Relaxed structures: YScIr

In YScIr, one Y atom in 9 was replaced by Zr, La or Hf. All runs used one cell of 27 atoms, in which the atoms and the lattice relaxed.

YScIr (P31m), relaxed in r2SCAN:
{"group": "P31m", "cell": {"a": 7.131, "c": 4.446}, "sites": [["Ir", "1a", 0, 0, 0.0005], ["Ir", "2b", "1/3", "2/3", 0.4996], ["Sc", "3c", 0, 0.2531, 0.4999], ["Y", "3c", 0, 0.5857, 0.0002]]}

YScIr (P31m), relaxed in PBEsol:
{"group": "P31m", "cell": {"a": 7.071, "c": 4.384}, "sites": [["Ir", "1a", 0, 0, 0.9994], ["Ir", "2b", "1/3", "2/3", 0.5005], ["Sc", "3c", 0, 0.7472, 0.5001], ["Y", "3c", 0, 0.4154, 0.9997]]}

Zr substituting for Y in YScIr (P31m), 1 in 9, relaxed in r2SCAN:
27
Lattice="7.077 -0.0236 4.4589 -3.5584 6.1634 4.4581 -3.518 -6.1407 4.4589" pbc="T T T"
Sc -0.904 1.566 2.112
Sc -0.896 -1.575 2.27
Sc 1.812 -0.012 2.27
Y -2.941 0.012 4.441
Y 1.46 2.553 4.441
Y -2.079 3.601 4.42
Y -2.047 -3.608 4.478
Y 1.489 -2.578 4.509
Ir 0.01 -0.017 4.472
Y 4.148 -0.031 4.478
Ir -3.525 6.106 4.472
Ir -3.62 -2.054 6.529
Ir 3.589 2.108 6.529
Sc -0.897 -1.556 6.691
Sc 1.796 -0.001 6.691
Sc -0.908 1.573 6.682
Ir -3.544 2.067 6.683
Ir -0.018 4.102 6.683
Sc 2.657 -4.603 6.812
Ir 0.076 -4.042 6.837
Ir 3.463 -2.087 6.837
Zr 1.428 -2.473 8.907
Ir 0.043 -0.074 8.901
Y -2.935 0.022 8.922
Y 1.448 2.553 8.922
Sc -0.898 -1.561 11.104
Sc 1.801 -0.003 11.104

Zr substituting for Y in YScIr (P31m), 1 in 9, relaxed in PBEsol:
27
Lattice="7.0183 -0.0303 4.3872 -3.5367 6.1258 4.3895 -3.4829 -6.0931 4.3872" pbc="T T T"
Sc -0.896 1.552 2.1
Sc -0.895 -1.553 2.225
Sc 1.792 -0.001 2.225
Y -2.032 -3.568 4.4
Y 1.478 -2.56 4.421
Y -2.929 0.015 4.375
Ir 0.007 -0.012 4.395
Y 4.106 -0.025 4.4
Y 1.452 2.544 4.375
Y -2.063 3.573 4.367
Ir -3.508 6.077 4.403
Ir -3.588 -2.033 6.447
Ir 3.554 2.091 6.447
Sc -0.892 -1.543 6.58
Sc -5.236 0.026 6.552
Sc 1.782 0.001 6.58
Sc -0.894 1.548 6.579
Ir -3.514 2.061 6.581
Ir -0.028 4.074 6.581
Sc 2.595 4.548 6.552
Sc 2.644 -4.579 6.681
Ir 0.079 -4.009 6.707
Ir 3.432 -2.073 6.707
Zr 1.431 -2.478 8.768
Ir 0.049 -0.084 8.762
Y -2.915 0.024 8.782
Y 1.437 2.537 8.782

La substituting for Y in YScIr (P31m), 1 in 9, relaxed in r2SCAN:
27
Lattice="7.1527 -0.0022 4.4635 -3.5725 6.1877 4.454 -3.5745 -6.1955 4.4635" pbc="T T T"
Sc -0.919 -1.544 2.217
Sc 1.797 0.023 2.217
Sc -0.912 1.579 2.273
Y -2.081 -3.638 4.442
Y 1.466 -2.539 4.441
Y 4.19 -0.017 4.442
Y -2.962 0.023 4.462
Ir -0.023 0.04 4.455
Y 1.461 2.576 4.462
Y -2.091 3.622 4.51
Ir -0.013 -4.139 6.604
Ir 3.591 -2.059 6.604
Ir -3.553 -2.053 6.729
Sc -0.932 -1.561 6.651
Sc -5.325 -0.017 6.743
Sc 1.817 0.026 6.651
Sc -0.896 1.552 6.722
Ir -3.566 2.062 6.737
Ir 3.555 2.051 6.729
Ir -0.003 4.119 6.737
Sc 2.677 4.603 6.743
Ir 3.566 -6.177 8.93
La 1.514 -2.623 8.884
Y -2.946 -0.042 8.938
Ir 0.027 -0.047 8.932
Y 1.509 2.53 8.938
Sc -0.879 1.523 11.065

La substituting for Y in YScIr (P31m), 1 in 9, relaxed in PBEsol:
27
Lattice="7.0937 -0.0048 4.391 -3.547 6.1436 4.3845 -3.5426 -6.1457 4.391" pbc="T T T"
Sc -0.9 -1.545 2.185
Sc 1.788 0.007 2.185
Sc -0.893 1.547 2.224
Y -2.051 -3.602 4.382
Y 1.465 -2.538 4.384
Y -2.944 0.017 4.387
Ir -0.015 0.026 4.383
Y 4.145 -0.025 4.382
Y 1.457 2.558 4.387
Y -2.074 3.592 4.411
Ir -0.013 -4.104 6.53
Ir 3.561 -2.041 6.53
Ir -3.529 -2.035 6.606
Sc -0.919 -1.541 6.555
Sc -5.288 0.002 6.62
Sc 1.794 0.025 6.555
Sc -0.895 1.55 6.599
Ir -3.537 2.049 6.612
Ir 3.527 2.038 6.606
Ir -0.005 4.088 6.612
Sc 2.643 4.581 6.62
Ir 3.544 -6.138 8.784
La 1.504 -2.605 8.759
Y -2.936 -0.022 8.789
Ir 0.013 -0.022 8.789
Y 1.487 2.532 8.789
Sc -0.877 1.519 10.918

Hf substituting for Y in YScIr (P31m), 1 in 9, relaxed in r2SCAN:
27
Lattice="7.1185 -0.0069 4.3859 -3.5852 6.2098 4.4185 -3.5533 -6.1683 4.3859" pbc="T T T"
Sc -0.903 1.564 2.007
Sc -0.874 -1.599 2.274
Sc 1.822 -0.042 2.274
Y -2.09 3.621 4.329
Y -2.013 -3.652 4.432
Y 4.169 -0.083 4.432
Ir 0.004 -0.008 4.42
Y -2.949 0.062 4.354
Y 1.42 2.585 4.354
Ir -3.521 6.099 4.444
Y 1.502 -2.601 4.509
Ir -3.683 -2.07 6.313
Ir 3.634 2.154 6.313
Sc -0.923 -1.513 6.585
Sc 1.772 0.043 6.585
Sc -0.941 1.631 6.619
Ir -3.579 2.086 6.604
Ir -0.017 4.143 6.604
Sc 2.668 -4.621 6.778
Ir 0.069 -4.032 6.823
Ir 3.457 -2.076 6.823
Hf 1.395 -2.417 8.756
Ir -0.003 0.004 8.776
Y -2.979 0.061 8.82
Y 1.437 2.61 8.82
Sc -0.926 -1.546 10.915
Sc 1.802 0.029 10.915

Hf substituting for Y in YScIr (P31m), 1 in 9, relaxed in PBEsol:
27
Lattice="7.0317 -0.0296 4.3615 -3.5471 6.1437 4.3708 -3.4902 -6.1044 4.3615" pbc="T T T"
Sc -0.893 1.546 2.052
Sc -0.886 -1.566 2.233
Sc 1.8 -0.016 2.233
Y -2.929 0.032 4.341
Y 1.436 2.552 4.341
Y -2.068 3.581 4.327
Y -2.016 -3.589 4.387
Y 1.487 -2.575 4.423
Ir 0.011 -0.018 4.379
Y 4.116 -0.049 4.387
Ir -3.502 6.066 4.39
Ir -3.619 -2.044 6.353
Ir 3.579 2.113 6.353
Sc -0.897 -1.53 6.544
Sc 1.774 0.012 6.544
Sc -0.905 1.568 6.549
Ir -3.525 2.067 6.546
Ir -0.028 4.086 6.546
Sc 2.651 -4.592 6.68
Ir 0.09 -4.001 6.723
Ir 3.42 -2.079 6.723
Hf 1.417 -2.454 8.713
Y -2.932 0.036 8.739
Ir 0.029 -0.049 8.711
Y 1.435 2.557 8.739
Sc -0.894 -1.54 10.86
Sc 1.781 0.005 10.86
